Trigonal Mn2CoF9 from first principles

The starting structure is that of CoF3 (P-3m1), with the Co on one of its sites replaced by Mn.

Method
VASP relaxed the atoms and the lattice in PBE+U, with PBE PAW potentials (F, Mn_pv, Co), a 520 eV cutoff, Gaussian smearing of 0.05 eV, U = 3.9 eV on Mn d, U = 3.32 eV on Co d and 5×5×4 k-points along the computed cell's own vectors. r2SCAN was run once at that geometry, with no U, from the same starting spins. The spins are collinear and spin–orbit coupling is left out, so no moment has an orbital part. An atom's moment is the part within a sphere round it, so the atoms' moments needn't add up to the cell's. In a test, such moments on V to Ni lay typically 0.2 to 0.4 μB from measured ordered moments. In a test, a search of spin orders like the one below ended with antiparallel spins for three in four known antiferromagnets, and with parallel ones for seven in eight ferromagnets.

Computing times, on virtual CPUs of a shared Intel Xeon server
Method | k-points | Work | Runs | Total CPU time
PBE+U (VASP) | 5×5×4 | 1 cell of 12 atoms, relaxed | 40 | 29 h
r2SCAN (VASP) | 5×5×4 | 1 cell of 12 atoms, fixed geometry | 1 | 37 min
A total includes any relaxation, mostly from another method's geometry, and further runs for band edges, spin states, other properties or references, whose cells and meshes can differ.

A machine-learned potential finds that the relaxed structure, once disturbed, distorts and gains about 28 meV per atom or more. In a metal, r2SCAN tends to overstate moments. The PBE+U formation energy is against the pure elements, each relaxed by the same method but with no U on Mn or Co. It includes the fitted corrections of Wang et al. (2021) that the Materials Project uses: −0.462 eV for each F, −1.668 eV for each Mn and −1.638 eV for each Co. In a test on known compounds, such values lay typically 0.05 eV per atom from measured enthalpies, and over 0.18 in one case of ten. It doesn't show whether the crystal is stable against other compounds.

Structure
The crystal is trigonal, P-3m1 (No. 164), with a = 5.514 Å, c = 6.664 Å. These and the sites are of the conventional cell, and the computed one has 12 atoms.

Element | Site | Position | Spin moment in PBE+U (μB) | Spin moment in r2SCAN (μB)
F | 6i | 0.3290, 0.1645, 0.1622 | 0.09 | 0.09
F | 3f | 0, 1/2, 1/2 | −0.04 | 0.00
Mn | 2d | 2/3, 1/3, 0.3321 | 4.02 | 3.80
Co | 1a | 0, 0, 0 | 3.26 | 3.00

Results
Net spin moment of the 12-atom cell: PBE+U gives 12.00 μB, r2SCAN gives 11.39 μB
Formation energy: PBE+U gives −2.532 eV/atom
Volume: PBE+U gives 14.62 Å³ per atom

In PBE+U the state given has parallel spins, and no gap or one of under 0.1 eV. Its spins started with sizes of 5 μB on Mn and 4 μB on Co. The crystal was first relaxed from a start with parallel spins, and two other patterns of signs were then tried at that geometry. The first state is the one given. The nearest other had antiparallel spins that cancel, and lay 105 meV per atom of Co or Mn above it. An order that wasn't tried may lie lower. The same was done from low starting moments on Co, which ended 31 meV per atom higher, with up to 0.1 μB on Co. The relaxation kept the symmetry of the atoms and their starting spins. Any distortions of under 0.02 Å were then averaged out. r2SCAN reached another spin state than PBE+U did.